Relaxed structures: AgNb3O8

The amount of S in AgNb3O8 was varied, by putting it in place of one O atom (site 7 of 8) in cells of 36, 24 and 12 atoms. In each cell the atoms and the lattice relaxed.

AgNb3O8 (Cm), relaxed in r2SCAN+rVV10:
{"group": "Cm", "cell": {"a": 13.055, "b": 3.826, "c": 7.26, "beta": 108.24}, "sites": [["Ag", "2a", 0.007, 0, 0.0085], ["Nb", "2a", 0.1851, 0.5, 0.4645], ["Nb", "2a", 0.2494, 0.5, 0.0192], ["Nb", "2a", 0.4796, 0.5, 0.476], ["O", "2a", 0.0116, 0.5, 0.4371], ["O", "2a", 0.0262, 0, 0.7304], ["O", "2a", 0.1389, 0, 0.4364], ["O", "2a", 0.1494, 0.5, 0.1618], ["O", "2a", 0.2164, 0.5, 0.7307], ["O", "2a", 0.2427, 0, 0.9926], ["O", "2a", 0.3289, 0.5, 0.4734], ["O", "2a", 0.3945, 0.5, 0.1696]]}

AgNb3O8 (Cm), relaxed in HISS:
{"group": "Cm", "cell": {"a": 13.031, "b": 3.805, "c": 7.259, "beta": 106.66}, "sites": [["Ag", "2a", 0.0241, 0, 0.0232], ["Nb", "2a", 0.1842, 0.5, 0.471], ["Nb", "2a", 0.252, 0.5, 0.0204], ["Nb", "2a", 0.4755, 0.5, 0.4717], ["O", "2a", 0.0108, 0.5, 0.4353], ["O", "2a", 0.0156, 0, 0.7183], ["O", "2a", 0.1379, 0, 0.4408], ["O", "2a", 0.1544, 0.5, 0.1667], ["O", "2a", 0.2147, 0.5, 0.7303], ["O", "2a", 0.2427, 0, 0.9886], ["O", "2a", 0.3252, 0.5, 0.4695], ["O", "2a", 0.3927, 0.5, 0.1646]]}

S substituting for O (site 7 of 8) in AgNb3O8 (Cm), 4.17% S, relaxed in HSE06:
36
Lattice="2.0137 -3.8317 -7.0253 -4.597 1.9351 -7.1447 6.6345 5.7933 0.0908" pbc="T T T"
O 0.744 2.002 -12.229
O 3.412 3.81 -12.113
O -1.311 -1.584 -10.457
O -1.298 1.951 -10.515
Nb 0.519 -1.665 -10.438
Nb 0.535 1.956 -10.433
Nb 3.39 3.876 -10.377
O 1.195 0.139 -10.174
O 1.209 3.776 -10.16
O 2.771 5.775 -10.195
O 2.937 1.952 -10.138
O -2.783 1.929 -8.391
O 0.185 1.957 -8.278
O 0.187 -1.533 -8.203
O 3.786 0.051 -8.213
O 3.804 3.851 -8.247
Nb -1.343 1.996 -7.241
Ag 1.8 3.982 -7.227
Ag 1.857 -0.107 -7.128
Nb 5.293 0.053 -7.133
Ag 8.432 1.929 -7.051
Nb 5.294 3.998 -7.148
O 5.457 1.951 -7.032
O -1.563 0.044 -6.879
O -1.518 3.828 -6.899
O -1.248 1.931 -5.153
O 5.335 3.813 -5.098
O 1.339 3.886 -5.09
O 1.22 0.002 -5.046
Nb 1.356 3.862 -3.359
Nb 1.305 0.007 -3.314
O 3.294 3.568 -3.347
Nb 5.124 3.627 -3.326
O 0.751 1.957 -3.123
S 5.496 5.79 -2.398
O 4.771 3.507 -1.106

S substituting for O (site 7 of 8) in AgNb3O8 (Cm), 4.17% S, relaxed in PBEsol:
36
Lattice="2.0469 -3.8548 -6.979 -4.5558 1.9171 -7.0483 6.6042 5.7734 0.0801" pbc="T T T"
O 0.776 1.971 -12.116
O 3.401 3.729 -12.048
O -1.29 -1.685 -10.359
O -1.292 1.933 -10.442
Nb 0.55 -1.737 -10.303
Nb 0.573 1.92 -10.28
Nb 3.368 3.834 -10.28
O 1.214 0.08 -10.099
O 2.793 5.737 -10.127
O 2.876 1.92 -10.01
O 1.212 3.756 -10.036
O -2.757 1.881 -8.319
O 3.77 -0.016 -8.172
O 0.202 1.878 -8.229
O 3.788 3.855 -8.189
O 0.26 -1.548 -8.119
Nb 5.294 -0.069 -7.067
Nb -1.307 1.89 -7.143
Nb 5.321 3.873 -7.089
Ag 2.014 -0.246 -7.007
O 5.451 1.914 -7.033
Ag 2.045 4.41 -7.039
Ag 2.067 7.513 -6.991
O -1.53 0.006 -6.812
O -1.514 3.785 -6.808
O 1.162 -0.04 -5.11
O -1.234 1.876 -5.088
O 5.323 3.783 -5.068
O 1.338 3.994 -5.088
Nb 1.308 0.006 -3.352
O 3.264 3.626 -3.304
Nb 5.108 3.64 -3.268
Nb 1.319 3.862 -3.333
O 0.78 1.945 -3.157
S 5.518 5.762 -2.264
O 4.784 3.464 -1.079

S substituting for O (site 7 of 8) in AgNb3O8 (Cm), 4.17% S, relaxed in r2SCAN:
36
Lattice="2.0861 -3.883 -7.0297 -4.5484 1.9177 -7.0643 6.6261 5.7912 0.0635" pbc="T T T"
O 0.825 1.957 -12.162
O 3.43 3.749 -12.111
O -1.247 1.948 -10.467
Nb 0.589 -1.723 -10.376
O -1.25 -1.618 -10.432
Nb 3.439 3.845 -10.355
Nb 0.607 1.919 -10.34
O 2.839 5.749 -10.167
O 1.273 0.086 -10.134
O 2.991 1.916 -10.088
O 1.272 3.742 -10.065
O -2.733 1.868 -8.327
O 0.291 -1.581 -8.174
O 3.846 0.007 -8.215
O 0.259 1.853 -8.234
O 3.872 3.829 -8.236
Nb -1.275 1.838 -7.174
Ag 1.934 -0.089 -7.136
Nb 5.355 -0.141 -7.123
O 5.553 1.905 -7.064
Nb 5.395 3.814 -7.141
Ag 2.062 4.276 -7.096
Ag 1.998 7.532 -7.074
O -1.466 -0.011 -6.828
O -1.491 3.788 -6.84
O 1.189 0.001 -5.103
O -1.23 1.909 -5.103
O 5.35 3.76 -5.099
O 1.321 3.97 -5.1
Nb 1.321 0.014 -3.356
O 3.287 3.559 -3.342
Nb 5.129 3.617 -3.308
Nb 1.35 3.878 -3.348
O 0.784 1.959 -3.132
S 5.508 5.777 -2.378
O 4.805 3.473 -1.096

S substituting for O (site 7 of 8) in AgNb3O8 (Cm), 4.17% S, relaxed in r2SCAN+rVV10:
36
Lattice="2.1217 -3.8368 -6.9789 -4.4671 1.9318 -6.9865 6.6084 5.7899 -0.0133" pbc="T T T"
O 0.905 2.016 -12.086
O 3.5 3.794 -12.098
O -1.179 1.963 -10.399
Nb 0.651 -1.666 -10.271
O -1.184 -1.498 -10.327
Nb 0.668 1.955 -10.269
Nb 3.51 3.876 -10.34
O 3.104 1.946 -10.091
O 2.897 5.781 -10.135
O 1.348 0.143 -10.044
O 1.37 3.765 -10.005
O -2.64 1.91 -8.269
O 3.9 0.052 -8.202
O 0.365 1.939 -8.16
O 3.93 3.833 -8.233
O 0.387 -1.522 -8.083
Nb 5.425 0.024 -7.12
O 5.622 1.947 -7.064
Nb -1.186 1.967 -7.108
Ag 2.08 3.988 -7.109
Nb 5.445 3.959 -7.135
Ag 2.137 7.617 -7.06
Ag 2.096 -0.047 -7.026
O -1.41 0.034 -6.776
O -1.38 3.823 -6.793
O 1.178 0.006 -5.1
O -1.222 1.922 -5.053
O 5.359 3.785 -5.116
O 1.275 3.888 -5.14
O 3.286 3.513 -3.393
Nb 1.367 3.862 -3.384
Nb 1.304 0.013 -3.345
Nb 5.13 3.62 -3.322
O 0.778 1.95 -3.11
S 5.473 5.784 -2.412
O 4.819 3.475 -1.145

S substituting for O (site 7 of 8) in AgNb3O8 (Cm), 4.17% S, relaxed in HISS:
36
Lattice="2.037 -3.8355 -6.9818 -4.5453 1.9343 -7.0689 6.6038 5.7937 0.0623" pbc="T T T"
O 0.778 1.997 -12.138
O 3.426 3.775 -12.016
Nb 0.547 -1.674 -10.352
O -1.273 -1.586 -10.36
O -1.238 1.952 -10.405
Nb 0.596 1.951 -10.345
Nb 3.4 3.871 -10.295
O 1.221 0.123 -10.106
O 2.909 1.944 -10.055
O 1.236 3.78 -10.084
O 2.805 5.771 -10.131
O -2.735 1.931 -8.291
O 3.816 0.061 -8.16
O 0.264 1.938 -8.198
O 3.827 3.83 -8.185
O 0.248 -1.557 -8.15
Nb -1.284 1.994 -7.176
Ag 1.802 3.918 -7.185
Ag 1.812 0.04 -7.14
Nb 5.326 0.055 -7.105
Nb 5.328 3.986 -7.116
O 5.51 1.945 -7.011
Ag 8.438 1.918 -7.018
O -1.417 3.827 -6.867
O -1.468 0.034 -6.849
O -1.262 1.93 -5.115
O 5.318 3.803 -5.088
O 1.235 0.01 -5.016
O 1.329 3.904 -5.046
Nb 1.321 0.004 -3.299
O 3.283 3.57 -3.338
Nb 5.103 3.626 -3.316
Nb 1.345 3.856 -3.328
O 0.758 1.957 -3.107
S 5.493 5.787 -2.427
O 4.777 3.519 -1.128

S substituting for O (site 7 of 8) in AgNb3O8 (Cm), 6.25% S, relaxed in HSE06:
24
Lattice="6.6996 1.9272 0.1082 -0.0165 7.7658 0.04 -2.0472 -3.8419 6.9966" pbc="T T T"
O 2.983 5.81 0.286
O 3.353 3.871 1.966
O 3.34 7.785 2.003
O 6.026 1.968 2.056
O 5.886 5.863 2.083
Nb -0.708 0.057 3.685
Nb 3.075 0.202 3.723
O 1.267 0.272 3.67
O 1.273 3.698 3.652
Nb 3.102 3.73 3.736
Nb -0.699 3.935 3.703
O 5.547 0.034 3.967
O 3.843 1.952 3.978
O 5.428 3.894 4.012
S 3.576 5.855 4.703
O -0.276 -0.035 5.803
O -0.182 3.993 5.818
O 2.719 0.374 5.916
O 2.757 3.526 5.916
Nb 1.232 -0.032 6.902
Nb 1.257 3.76 6.939
Ag 4.556 -1.886 7.02
Ag 4.42 1.915 6.954
O 1.416 -1.892 7.052

S substituting for O (site 7 of 8) in AgNb3O8 (Cm), 6.25% S, relaxed in PBEsol:
24
Lattice="6.6624 1.9145 0.084 -0.0194 7.7236 0.0537 -2.0626 -3.8075 6.925" pbc="T T T"
Ag 0.169 0.366 0.017
O 3.478 1.918 0.071
O 2.876 5.768 0.215
O 5.979 2.075 1.946
O 3.313 3.894 1.945
O 5.773 5.762 1.948
O 3.286 7.681 1.976
Nb -0.739 0.07 3.627
O 1.2 3.713 3.584
Nb -0.75 3.91 3.622
O 1.227 0.235 3.654
Nb 3.062 0.175 3.704
Nb 3.05 3.74 3.75
O 5.434 0.038 3.804
O 3.794 1.951 3.908
O 5.368 3.887 3.979
S 3.546 5.828 4.782
O -0.338 -0.113 5.728
O -0.216 4.081 5.715
O 2.708 3.474 5.827
O 2.709 0.416 5.88
Nb 1.189 -0.004 6.852
Nb 1.219 3.775 6.869
Ag 4.523 1.558 6.956

S substituting for O (site 7 of 8) in AgNb3O8 (Cm), 6.25% S, relaxed in r2SCAN:
24
Lattice="6.7083 1.9254 0.0512 -0.0186 7.7632 0.0688 -2.1157 -3.814 6.9572" pbc="T T T"
Ag 0.139 0.346 0.008
O 3.517 1.926 0.044
O 2.947 5.793 0.247
O 5.958 2.075 1.931
O 3.312 3.875 1.954
O 5.776 5.833 1.955
O 3.293 7.76 1.991
Nb -0.765 0.072 3.638
O 1.208 0.276 3.633
O 1.196 3.707 3.601
Nb 3.033 0.2 3.695
Nb -0.765 3.934 3.651
O 5.501 0.046 3.817
Nb 3.043 3.746 3.75
O 3.808 1.958 3.935
O 5.393 3.911 3.968
S 3.545 5.865 4.726
O -0.347 -0.073 5.761
O -0.234 4.077 5.771
O 2.684 0.409 5.883
O 2.714 3.497 5.861
Nb 1.175 -0.021 6.871
Ag 4.458 1.716 6.912
Nb 1.212 3.777 6.902

S substituting for O (site 7 of 8) in AgNb3O8 (Cm), 6.25% S, relaxed in r2SCAN+rVV10:
24
Lattice="6.6675 1.9188 0.0262 -0.0216 7.7454 0.0894 -2.1329 -3.7857 6.9085" pbc="T T T"
Ag 0.205 0.44 0.037
O 3.529 1.902 0.043
O 2.894 5.762 0.213
O 5.903 2.104 1.876
O 3.281 3.874 1.935
O 5.673 5.834 1.904
O 3.236 7.717 1.98
Nb -0.782 0.087 3.611
O 1.183 0.298 3.614
O 1.15 3.704 3.56
Nb -0.801 3.934 3.627
O 5.412 0.055 3.745
Nb 3.011 0.2 3.668
Nb 2.997 3.747 3.733
O 3.764 1.965 3.895
O 5.336 3.913 3.935
S 3.489 5.85 4.73
O -0.37 -0.101 5.714
O -0.254 4.124 5.726
O 2.674 0.421 5.85
O 2.687 3.473 5.821
Nb 1.158 -0.024 6.822
Ag 4.451 1.732 6.885
Nb 1.179 3.767 6.86

S substituting for O (site 7 of 8) in AgNb3O8 (Cm), 6.25% S, relaxed in HISS:
24
Lattice="6.6383 1.935 0.099 -0.012 7.7818 0.0402 -2.0395 -3.8507 6.9634" pbc="T T T"
O 2.98 5.826 0.248
O 3.317 3.88 1.937
O 3.304 7.813 1.974
O 5.981 1.955 2.063
O 5.807 5.907 2.082
O 1.246 3.699 3.627
Nb -0.696 0.064 3.688
Nb 3.085 0.207 3.698
O 1.273 0.27 3.673
Nb 3.065 3.738 3.706
Nb -0.719 3.944 3.699
O 3.8 1.973 3.947
O 5.417 0.044 3.955
O 5.376 3.908 3.98
S 3.507 5.858 4.659
O -0.276 -0.045 5.781
O -0.193 4.019 5.792
O 2.73 0.368 5.891
O 2.744 3.539 5.872
Nb 1.239 -0.045 6.862
Ag 4.348 1.925 6.916
Nb 1.247 3.76 6.898
O 1.428 -1.892 6.993
Ag 4.471 -1.906 6.981

S substituting for O (site 7 of 8) in AgNb3O8 (Cm), 12.5% S, relaxed in HSE06:
12
Lattice="-0.1331 -3.5293 0.0065 -9.0454 1.4183 -0.0833 2.9533 0.1372 -6.5446" pbc="T T T"
Nb -1.817 -1.517 -6.472
O -1.102 0.325 -6.032
O -6.559 1.374 -4.985
O -2.808 -1.322 -4.76
O -4.486 0.74 -3.298
Nb -6.355 1.226 -3.251
Nb -2.896 -2.055 -3.046
O -7.129 -0.426 -2.927
S -1.063 -0.101 -2.74
O -3.404 -1.434 -1.39
O -6.071 -1.947 -1.092
Ag -0.792 -0.031 -0.403

S substituting for O (site 7 of 8) in AgNb3O8 (Cm), 12.5% S, relaxed in PBEsol:
12
Lattice="-0.1223 -3.4861 -0.0206 -8.7642 1.4172 0.0631 2.9618 0.0761 -6.543" pbc="T T T"
Nb -1.598 -1.537 -6.398
O -0.848 0.278 -5.899
O -6.356 1.359 -4.88
O -2.65 -1.334 -4.722
O -4.327 0.672 -3.187
Nb -6.204 1.192 -3.118
Nb -2.731 -2.052 -2.993
O -7.008 -0.456 -2.807
S -0.879 -0.122 -2.719
O -3.23 -1.377 -1.329
O -5.861 -1.98 -1.035
Ag -0.766 -0.001 -0.418

S substituting for O (site 7 of 8) in AgNb3O8 (Cm), 12.5% S, relaxed in r2SCAN:
12
Lattice="-0.1279 -3.5385 0.0083 -8.6054 1.4189 -0.0108 2.8629 0.14 -6.5935" pbc="T T T"
Nb -1.638 -1.509 -6.484
O -0.898 0.349 -6.029
O -6.31 1.341 -4.958
O -2.637 -1.291 -4.771
O -4.258 0.712 -3.253
Nb -6.147 1.205 -3.203
Nb -2.679 -2.039 -3.05
O -6.886 -0.471 -2.862
S -0.83 -0.068 -2.757
O -3.164 -1.397 -1.374
O -5.823 -2 -1.039
Ag -0.727 -0.022 -0.409

S substituting for O (site 7 of 8) in AgNb3O8 (Cm), 12.5% S, relaxed in r2SCAN+rVV10:
12
Lattice="-0.138 -3.5408 0.0152 -8.3433 1.384 -0.0011 2.7885 0.1642 -6.5786" pbc="T T T"
Nb -1.583 -1.499 -6.459
O -0.828 0.372 -5.997
O -6.149 1.293 -4.946
O -2.582 -1.252 -4.753
O -4.121 0.687 -3.226
Nb -6.02 1.174 -3.188
Nb -2.583 -2.026 -3.046
O -6.715 -0.516 -2.827
S -0.724 -0.061 -2.766
O -3.05 -1.382 -1.366
O -5.699 -2.055 -1.009
Ag -0.649 -0.024 -0.419

S substituting for O (site 7 of 8) in AgNb3O8 (Cm), 12.5% S, relaxed in HISS:
12
Lattice="-0.1245 -3.5495 0.0191 -8.6979 1.4356 -0.0724 2.8508 0.158 -6.5578" pbc="T T T"
Nb -1.727 -1.501 -6.486
O -1.044 0.354 -6.074
O -6.368 1.374 -4.963
O -2.671 -1.309 -4.755
O -4.306 0.769 -3.279
Nb -6.185 1.239 -3.238
Nb -2.728 -2.035 -3.046
O -6.902 -0.431 -2.912
S -0.922 -0.072 -2.752
O -3.214 -1.437 -1.377
O -5.887 -1.942 -1.072
Ag -0.736 -0.022 -0.392
